Relaxed structures: HfSSe

Sheets with different numbers of layers were taken from layered HfSSe, stacked as in the bulk. Each sheet stands free in vacuum, and its atoms and in-plane lattice relaxed.

A sheet of HfSSe (Cm), 1 layer, relaxed in r2SCAN+D3(BJ) (VASP):
9
Lattice="9.7482 0.0003 0 -0.6988 3.6241 0 0 0 16.1936" pbc="T T F"
Se 2.11 0.407 6.494
Se 8.317 1.604 6.532
S 4.892 2.823 6.725
Hf 0.02 0.004 8.104
Hf 6.229 1.201 8.131
Hf 2.802 2.42 8.106
S 4.138 0.798 9.519
S 0.71 2.016 9.48
Se 6.98 3.225 9.708

A sheet of HfSSe (Cm), 1 layer, relaxed in PBE+D3(BJ) (VASP):
9
Lattice="9.693 -0.0008 0 -0.6953 3.6056 0 0 0 16.1936" pbc="T T F"
Se 2.097 0.404 6.47
Se 8.273 1.595 6.503
S 4.864 2.808 6.702
Hf 0.018 0.003 8.109
Hf 6.195 1.194 8.126
Hf 2.785 2.407 8.11
S 4.117 0.794 9.539
S 0.704 2.006 9.505
Se 6.939 3.208 9.736

A sheet of HfSSe (Cm), 2 layers, relaxed in r2SCAN+D3(BJ) (VASP):
18
Lattice="9.7403 0.0006 0 -0.6981 3.6206 0 0 0 22.1426" pbc="T T F"
Se 2.105 0.406 6.423
Se 8.314 1.603 6.443
S 4.865 2.816 6.628
Hf 0.015 0.003 8.023
Hf 6.214 1.198 8.021
Hf 2.791 2.416 8.041
S 4.139 0.798 9.443
S 0.7 2.012 9.412
Se 6.958 3.219 9.597
Se 8.375 1.615 12.547
Se 4.84 2.811 12.567
S 2.1 0.405 12.74
Hf 6.282 1.211 14.147
Hf 2.745 2.407 14.145
Hf 0.023 0.004 14.15
S 6.972 3.222 15.524
S 0.67 2.007 15.557
Se 4.185 0.807 15.732

A sheet of HfSSe (Cm), 2 layers, relaxed in PBE+D3(BJ) (VASP):
18
Lattice="9.6779 -0.0005 0 -0.694 3.5993 0 0 0 22.1426" pbc="T T F"
Se 2.094 0.404 6.461
Se 8.267 1.594 6.471
S 4.83 2.798 6.661
Hf 0.016 0.003 8.088
Hf 6.177 1.191 8.07
Hf 2.774 2.401 8.112
S 4.12 0.794 9.526
S 0.692 2 9.501
Se 6.911 3.199 9.678
Se 8.319 1.604 12.466
Se 4.812 2.794 12.479
S 2.083 0.402 12.653
Hf 0.02 0.004 14.097
Hf 6.238 1.203 14.094
Hf 2.726 2.392 14.074
S 0.669 1.995 15.519
S 6.924 3.202 15.492
Se 4.153 0.801 15.698
